Tetragonal RhCo4 from first principles

The starting structure is that of Co (Fm-3m), with 1/5 of the Co replaced by Rh in one ordered arrangement.

How was it computed?
We optimised the atoms and lattice with plane-wave PBEsol in VASP, keeping the symmetry. For comparison we relaxed it with the machine-learned potential MACE-MPA-0.

Computing times, on virtual CPUs of a shared server
Method | k-points | One run
PBEsol (VASP) | 14×14×14 | 4 min on 2 CPUs
MACE-MPA-0 | n/a | under 1 s on 1 CPU
One run is the wall time to compute the 5-atom cell from scratch, at fixed geometry with those k-points, plus any analysis of its bands, orbitals and charges, which differs between methods.

The density of states is a broadened average over interpolated bands, and can be 20% or more from the value at the Fermi level itself. The spins were started parallel, and another order may lie lower.

Where are the atoms?
The crystal is tetragonal (I4/mmm). Its primitive cell in JSON:
{"lattice_angstrom": [[0.0, -2.5414, 0.0], [-2.5414, 0.0, 0.0], [1.2707, -1.2707, -8.6242]], "species": ["Co", "Co", "Co", "Co", "Rh"], "fractional": [[0.7021, 0.2979, 0.5958], [0.1075, 0.8925, 0.7849], [0.8925, 0.1075, 0.2151], [0.2979, 0.7021, 0.4042], [0.5, 0.5, 0.0]]}

What is known of its stability?
At 0 K, MACE-MPA-0 finds no imaginary vibration in a supercell of 80 atoms. In PBEsol it is unstable against its elements.

What does the calculation predict?
Formation energy (eV/atom): PBEsol gives 0.067, MACE-MPA-0 gives 0.054
Spin moment per atom (μB): PBEsol gives 1.42
Volume per atom (Å³): PBEsol gives 11.14, MACE-MPA-0 gives 11.72
Bulk modulus (GPa): MACE-MPA-0 gives 211
Density of states at E_F (states/eV per atom): PBEsol gives 1.32

It has no band gap in PBEsol, and the states at the Fermi level are mainly Co d and Rh d.